Crystal record: CaFeSn (P4/nmm)

This crystal was derived from CaCoSi (P4/nmm) by replacing Si by Sn, then replacing Co by Fe.

Method
Structure relaxed by PBEsol in the program VASP. Relaxed separately: the machine-learned potential PET-OMat-S.

Computing times, on virtual CPUs of a shared Intel Xeon server
Method | k-points | One run
PBEsol (VASP) | 9×9×6 | not given
MS-PBEl (VASP) | 9×9×6 | not given
r2SCAN (GPAW) | 9×9×6 | 6 min on 8 CPUs
PET-OMat-S | n/a | under 1 s on 1 CPU
PBEsol+DMFT (w2dynamics) | 8×8×6 | not given
One run is the wall time to compute the 6-atom cell from scratch, at fixed geometry with those k-points, plus any analysis of its bands, orbitals and charges, which differs between methods. DMFT's k-points and times are for primitive cells, which can have fewer atoms, and one run covers its bands and all the iterations of its loop.

A machine-learned potential finds that this structure, once disturbed, distorts and gains at least 26 meV per atom. The anisotropy is the energy with the spins across an axis, as a mean over such directions, less that with them along it. Here that axis is the crystal's main axis of symmetry. It is the spin-orbit part alone, with no dipolar or shape energy, for a perfectly ordered crystal at 0 K, from the magnetic force theorem on a finer k-mesh than the one listed (in the first method, 15×15×9). In tests on 17 metals, PBEsol gave the measured sign for 16, but came within a factor of two for only 10. Bulk CaFeSn was computed with parallel spins. At its relaxed geometry under PBEsol, one antiparallel start ends about 35 meV per magnetic atom higher, and no other order was tried.

Structure
The crystal is tetragonal (P4/nmm). Its primitive cell in POSCAR format:
CaFeSn
1.0
4.2245 0 0
0 4.2245 0
0 0 7.4514
Sn Ca Fe
2 2 2
Direct
0.5 0 0.7874
0 0.5 0.2126
0.5 0 0.3267
0 0.5 0.6733
0 0 0
0.5 0.5 0

Properties
Method | Formation energy (eV/atom) | Spin moment per atom (μB) | Volume per atom (Å³) | Magnetocrystalline anisotropy (positive for an easy axis), in meV/atom
PBEsol | −0.210 | 0.79 | 22.16 | −0.066
PET-OMat-S | −0.196 | n/a | 23.39 | n/a

It has no band gap in PBEsol, and the states at the Fermi level are mainly Fe d. LDA in the program GPAW disagrees on the spin moment per atom, giving 0.00 μB. Dynamical mean-field theory (PBEsol+DMFT in w2dynamics; U = 6.6 eV and J = 0.82 eV on Fe d) describes the paramagnet at 600 K. Such results depend on U and J. The paramagnet is a metal whose carriers scatter strongly off the large moments of Fe, so no mass enhancement is given. It has unscreened d moments of up to 2.1 μB.

Stability
At 0 K, PBEsol finds no imaginary vibration at the zone centre, though PET-OMat-S finds a vibration that is very soft or unstable.